Crystal record: Hf4PtPd3Si3Ge (Pm)

This crystal was modelled from Hf4PtPd3Si4 (Pm; itself made from HfPdSi by substitution) by replacing 25% of the Si by Ge in an ordered pattern.

VASP relaxed the cell in PBE, with PBE PAW potentials (Si, Ge_d, Pd, Hf_pv, Pt), a 500 eV cutoff, Gaussian smearing of 0.02 eV. A copy was also relaxed with the machine-learned potential PET-MAD-S 1.6.

Computing times, on virtual CPUs of a shared server
Method | k-points | One run
PBE (VASP) | 4×6×3 | 3.3 min on 4 CPUs
PET-MAD-S 1.6 | n/a | under 1 s on 1 CPU
One run is the wall time to compute the 12-atom cell from scratch, at fixed geometry with those k-points, plus any analysis of its bands, orbitals and charges, which differs between methods.

The crystal is monoclinic (Pm). Its primitive cell in POSCAR format:
Hf4PtPd3Si3Ge
1.0
-6.6255 0 0.0299
0 3.9029 0
0.0347 0 -7.6317
Ge Si Pd Hf Pt
1 3 3 4 1
Direct
0.745 0 0.8739
0.2567 0.5 0.1236
0.2424 0 0.6239
0.7596 0.5 0.3771
0.8606 0 0.5548
0.6368 0.5 0.0706
0.3495 0 0.9387
0.4714 0 0.3234
0.5277 0.5 0.6774
0.9739 0 0.1813
0.0299 0.5 0.8182
0.1466 0.5 0.4371

Method | Formation energy (eV/atom) | Volume per atom (Å³) | Bulk modulus (GPa)
PBE | −0.959 | 16.44 | n/a
PET-MAD-S 1.6 | −0.999 | 16.19 | 166

It has no band gap in PBE.

At 0 K, PET-MAD-S 1.6 finds no imaginary vibration in a supercell of 48 atoms. Its PBE energy of mixing from Hf4PtPd3Si4 and Hf4PtPd3Ge4 in the Pm structure is −5 meV/atom.